Orthorhombic TiNbP2 from first principles

The starting structure is that of NbAs (I4_1md), with As replaced by P and half of the Nb replaced by Ti in one ordered arrangement.

Quantum ESPRESSO relaxed the cell in PBE, with SPMS 1.0 norm-conserving PBE pseudopotentials, cutoffs of 60 Ry for the orbitals and 240 Ry for the density, and Gaussian smearing of 0.1 eV. A copy was also relaxed with the machine-learned potential MACE-MPA-0.

Computing times, on virtual CPUs of a shared server
Method | k-points | One run
PBE (Quantum ESPRESSO) | 11×11×11 | 85 s on 4 CPUs
MACE-MPA-0 | n/a | under 1 s on 1 CPU
One run is the wall time to compute the 4-atom cell from scratch, at fixed geometry with those k-points, plus any analysis of its bands, orbitals and charges, which differs between methods.

The density of states is a broadened average over interpolated bands, and can be 20% or more from the value at the Fermi level itself. The formation energy's elemental references include orthorhombic P. The Fermi velocity is from interpolated bands, which at times puts it 10 to 20% too low.

Property | PBE | MACE-MPA-0
Formation energy (eV/atom) | −1.024 | −1.056
Volume per atom (Å³) | 15.79 | 15.27
Bulk modulus (GPa) | n/a | 177
Density of states at E_F (states/eV per atom) | 0.97 | n/a
Shear modulus (GPa) | n/a | 100
Debye temperature from elasticity (K) | n/a | 569
Highest phonon at Γ (cm⁻¹) | n/a | 302
Mean Fermi velocity (10⁵ m/s) | 2.0 | n/a

It has no band gap in PBE, and the states at the Fermi level are mainly Nb d and Ti d.

At 0 K, PBE in the program GPAW finds no imaginary vibration at the zone centre.

Orthorhombic, Imm2 (No. 44), with a = 3.317 Å, b = 3.319 Å, c = 11.471 Å
P 2a (0, 0, 0.0868), 2b (1/2, 0, 0.3313)
Ti 2b (0, 1/2, 0.2505)
Nb 2a (0, 0, 0.4973)